Mg2Sn3S5 (R-3m)

Mg2Sn3S5 was built from Mg2Pb3S5 (R-3m; itself made from PbS by substitution) by replacing Pb by Sn.

The DFT code relaxed the cell in r2SCAN, with the DFT code's soft PAW datasets, plane waves to 500 eV, Gaussian smearing of 0.1 eV. A copy was also relaxed with PBEsol, the machine-learned potential PET-OMat-S and the hybrid HSE06.

Computing times, on virtual CPUs of a shared AMD EPYC server
Method | k-points | One run
r2SCAN | 9×9×9 | 84 s on 1 CPU
PBEsol | 9×9×9 | 59 s on 1 CPU
HSE06 | 9×9×9 | 42 s on 16 CPUs
PET-OMat-S | n/a | under 1 s on 1 CPU
One run is the wall time to compute the 10-atom cell from scratch, at fixed geometry with those k-points, plus any analysis of its bands, orbitals and charges, which differs between methods.

A machine-learned potential finds that this structure, once disturbed, distorts and gains at least 8 meV per atom. The formation energy's elemental references include the S8 molecule. HSE06 tends to make a metal's bands too wide and its moments too large, so a GGA is often nearer to measurement. The density of states is a broadened average over interpolated bands, and can be 20% or more from the value at the Fermi level itself.

{"space_group": "R-3m (No. 166, hexagonal axes)", "abc_angstrom": [3.921, 3.921, 49.25], "angles": [90, 90, 120], "sites": [["Mg", "6c", 0, 0, 0.3038], ["S", "3a", 0, 0, 0], ["S", "6c", 0, 0, 0.3915], ["S", "6c", 0, 0, 0.2025], ["Sn", "6c", 0, 0, 0.0951], ["Sn", "3b", 0, 0, 0.5]]}

At 0 K, r2SCAN finds no imaginary vibration at the zone centre.

Property | r2SCAN | PBEsol | PET-OMat-S | HSE06
Formation energy (eV/atom) | −0.864 | −0.827 | −0.779 | −0.787
Volume per atom (Å³) | 21.86 | 21.31 | 22.07 | 21.81
Bulk modulus (GPa) | n/a | 65 | 60 | n/a
Density of states at E_F (states/eV per atom) | 0.05 | 0.06 | n/a | n/a
Shear modulus (GPa) | n/a | 32 | 32 | n/a
Debye temperature from elasticity (K) | n/a | 324 | 323 | n/a
Highest phonon at Γ (cm⁻¹) | 330 | 322 | 328 | n/a

It has no band gap in r2SCAN, and the states at the Fermi level are mainly Sn p and S p.